Trigonal CsNiSiO4 from first principles

The starting structure is that of KAlSiO4 (P31c), with Al replaced by Ni, and K replaced by Cs.

Method
VASP relaxed the atoms and the lattice in PBE+U, with PBE PAW potentials (O, Si, Ni_pv, Cs_sv), a 520 eV cutoff, Gaussian smearing of 0.05 eV, U = 6.2 eV on Ni d and 4×3×3 k-points along the computed cell's own vectors. r2SCAN was run once at that geometry, with no U, from the same starting spins. The spins are collinear and spin–orbit coupling is left out, so no moment has an orbital part. An atom's moment is the part within a sphere round it, so the atoms' moments needn't add up to the cell's. In a test, such moments on V to Ni lay typically 0.2 to 0.4 μB from measured ordered moments. In a test, a search of spin orders like the one below ended with antiparallel spins for three in four known antiferromagnets, and with parallel ones for seven in eight ferromagnets.

Computing times, on virtual CPUs of a shared Intel Xeon server
Method | k-points | Work | Runs | Total CPU time
PBE+U (VASP) | 4×3×3 | 1 cell of 28 atoms, relaxed | 16 | 11 h
r2SCAN (VASP) | 4×3×3 | 1 cell of 28 atoms, fixed geometry | 1 | 97 min
A total includes any relaxation, mostly from another method's geometry, and further runs for band edges, spin states, other properties or references, whose cells and meshes can differ.

The PBE+U formation energy is against the pure elements, each relaxed by the same method but with no U on Ni. It includes the fitted corrections of Wang et al. (2021) that the Materials Project uses: −0.687 eV for each O and −2.541 eV for each Ni. In a test on known compounds, such values lay typically 0.05 eV per atom from measured enthalpies, and over 0.18 in one case of ten. It doesn't show whether the crystal is stable against other compounds.

Structure
The crystal is trigonal (P31c). Its 28-atom cell in JSON:
{"lattice_angstrom": [[-5.4921, 0.0, 0.0], [0.0, 0.0, -9.1328], [0.0, -9.5125, 0.0]], "species": ["O", "O", "O", "O", "O", "O", "O", "O", "O", "O", "O", "O", "O", "O", "O", "O", "Si", "Si", "Si", "Si", "Ni", "Ni", "Ni", "Ni", "Cs", "Cs", "Cs", "Cs"], "fractional": [[0.5, 0.2378, 0.8333], [0.0, 0.7378, 0.6667], [0.8114, 0.501, 0.7893], [0.9103, 0.501, 0.511], [0.2783, 0.501, 0.6996], [0.7783, 0.001, 0.8004], [0.4103, 0.001, 0.989], [0.3114, 0.001, 0.7107], [0.0, 0.2378, 0.3333], [0.5, 0.7378, 0.1667], [0.3114, 0.501, 0.2893], [0.4103, 0.501, 0.011], [0.7783, 0.501, 0.1996], [0.2783, 0.001, 0.3004], [0.9103, 0.001, 0.489], [0.8114, 0.001, 0.2107], [0.5, 0.0578, 0.8333], [0.0, 0.5578, 0.6667], [0.0, 0.0578, 0.3333], [0.5, 0.5578, 0.1667], [0.0, 0.939, 0.6667], [0.5, 0.439, 0.8333], [0.5, 0.939, 0.1667], [0.0, 0.439, 0.3333], [0.0, 0.2513, 0.0], [0.0, 0.7513, 0.0], [0.5, 0.2513, 0.5], [0.5, 0.7513, 0.5]]}

Spin moments in μB, in the same order of atoms:
PBE+U: −0.14 0.14 −0.13 0.14 −0.15 0.15 −0.14 0.13 0.14 −0.14 0.13 −0.14 0.15 −0.15 0.14 −0.13 0.00 0.00 0.00 0.00 2.14 −2.14 −2.14 2.14 0.00 0.00 0.00 0.00
r2SCAN: −0.17 0.17 −0.16 0.17 −0.18 0.18 −0.17 0.16 0.17 −0.17 0.16 −0.17 0.18 −0.18 0.17 −0.16 0.00 0.00 0.00 0.00 2.00 −2.00 −2.00 2.00 0.00 0.00 0.00 0.00

Results
Net spin moment of the 28-atom cell: PBE+U gives 0.00 μB, r2SCAN gives 0.00 μB
Formation energy: PBE+U gives −2.143 eV/atom
Volume: PBE+U gives 17.04 Å³ per atom

In PBE+U the state given has antiparallel spins that cancel, and a gap at the computed k-points. Its spins started with sizes of 3 μB on Ni. The cell was doubled to hold this order. The crystal was first relaxed from a start with parallel spins, and two other patterns of signs were then tried at that geometry. The lower lay 8 meV per atom of Ni below the first state, so it was relaxed in its turn and is the one given. The first had parallel spins, with a net moment of 12.00 μB for this cell. So small a difference leaves the true order open. The relaxation kept the symmetry of the atoms and their starting spins. Any distortions of under 0.02 Å were then averaged out.